Relaxed structures: Ni3Se4

In Ni3Se4, one Se atom in 16 (4-fold site) was replaced by Cl or Br. All runs used one cell of 28 atoms, in which the atoms and the lattice relaxed.

Cl substituting for Se (4-fold site) in Ni3Se4 (C2/m), 1 in 16, relaxed in r2SCAN:
28
Lattice="3.0803 -3.6093 -5.3118 3.0803 3.6093 -5.3118 9.0814 3.6093 5.3604" pbc="T T T"
Se 6.259 0.007 -8.199
Cl 9.177 1.805 -7.617
Ni 6.747 1.805 -6.73
Se 4.809 -1.805 -5.431
Se 4.738 1.805 -5.445
Se 7.419 0.025 -5.17
Ni 9.165 1.805 -5.201
Se 7.419 3.584 -5.17
Ni 5.36 0.027 -3.872
Ni 5.36 3.582 -3.872
Ni 11.457 1.805 -3.78
Se 3.179 -0.007 -2.887
Se 9.232 1.805 -2.853
Se 5.99 1.805 -2.436
Se 12.111 3.61 -2.377
Ni 9.879 -0.007 -1.457
Ni 3.788 1.805 -1.458
Ni 9.879 3.616 -1.457
Se 7.807 0.016 -0.086
Se 7.807 3.593 -0.086
Ni 12.136 -0.003 0.036
Ni 6.075 1.805 -0.004
Ni 12.136 3.613 0.036
Se 10.448 1.805 0.157
Se 10.441 5.414 0.171
Ni 8.412 1.805 1.515
Se 6.208 1.805 2.415
Se 9.031 3.608 2.934

Cl substituting for Se (4-fold site) in Ni3Se4 (C2/m), 1 in 16, relaxed in PBEsol:
28
Lattice="3.0562 -3.6152 -5.3019 3.0562 3.6152 -5.3019 8.7067 3.6152 5.1743" pbc="T T T"
Se 6.113 0.006 -8.193
Cl 8.972 1.808 -7.715
Ni 6.634 1.808 -6.759
Se 4.719 -1.808 -5.459
Se 4.682 1.808 -5.433
Ni 8.925 1.808 -5.293
Se 7.263 0.007 -5.224
Se 7.263 3.608 -5.224
Ni 5.247 0.005 -3.897
Ni 11.149 1.808 -3.906
Ni 5.247 3.611 -3.897
Se 3.057 -0.006 -2.891
Se 8.926 1.808 -2.947
Se 5.883 1.808 -2.505
Se 11.795 3.617 -2.536
Ni 9.567 -0.008 -1.583
Ni 9.567 3.623 -1.583
Ni 3.684 1.808 -1.507
Se 7.549 0.002 -0.205
Se 7.549 3.613 -0.205
Ni 11.742 0.003 -0.134
Ni 5.89 1.808 -0.092
Ni 11.742 3.612 -0.134
Se 10.104 1.808 0.006
Se 10.102 5.423 0.021
Ni 8.122 1.808 1.377
Se 5.944 1.808 2.312
Se 8.738 3.614 2.766

Br substituting for Se (4-fold site) in Ni3Se4 (C2/m), 1 in 16, relaxed in r2SCAN:
28
Lattice="3.0831 -3.6156 -5.338 3.0831 3.6156 -5.338 9.0922 3.6156 5.3872" pbc="T T T"
Se 6.259 0.006 -8.249
Br 9.269 1.808 -7.692
Ni 6.756 1.808 -6.784
Se 4.806 -1.808 -5.481
Se 4.733 1.808 -5.492
Se 7.421 0.035 -5.213
Ni 9.169 1.808 -5.172
Se 7.421 3.58 -5.213
Ni 5.355 0.046 -3.922
Ni 5.355 3.569 -3.922
Ni 11.459 1.808 -3.783
Se 3.176 -0.006 -2.911
Se 9.235 1.808 -2.832
Se 5.983 1.808 -2.458
Se 12.119 3.615 -2.38
Ni 3.789 1.808 -1.477
Ni 9.887 -0.007 -1.445
Ni 9.887 3.623 -1.445
Se 7.817 0.025 -0.061
Se 7.817 3.59 -0.061
Ni 12.145 -0.004 0.038
Ni 6.072 1.808 -0.006
Ni 12.145 3.619 0.038
Se 10.466 1.808 0.168
Se 10.443 5.423 0.18
Ni 8.443 1.808 1.532
Se 6.247 1.808 2.43
Se 9.036 3.617 2.957

Br substituting for Se (4-fold site) in Ni3Se4 (C2/m), 1 in 16, relaxed in PBEsol:
28
Lattice="3.061 -3.6244 -5.3259 3.061 3.6244 -5.3259 8.7102 3.6244 5.192" pbc="T T T"
Se 6.119 0.003 -8.239
Br 9.063 1.812 -7.773
Ni 6.65 1.812 -6.809
Se 4.715 -1.812 -5.502
Se 4.678 1.812 -5.487
Se 7.265 0.014 -5.263
Ni 8.922 1.812 -5.27
Se 7.265 3.611 -5.263
Ni 5.242 0.032 -3.947
Ni 11.148 1.812 -3.916
Ni 5.242 3.592 -3.947
Se 3.058 -0.003 -2.913
Se 8.927 1.812 -2.933
Se 5.878 1.812 -2.524
Se 11.797 3.624 -2.549
Ni 9.571 -0.008 -1.578
Ni 9.571 3.633 -1.578
Ni 3.683 1.812 -1.521
Se 7.556 0.009 -0.187
Se 7.556 3.615 -0.187
Ni 11.746 0.002 -0.14
Ni 5.887 1.812 -0.093
Ni 11.746 3.623 -0.14
Se 10.117 1.812 0.008
Se 10.102 5.437 0.024
Ni 8.145 1.812 1.382
Se 5.975 1.812 2.324
Se 8.736 3.625 2.777
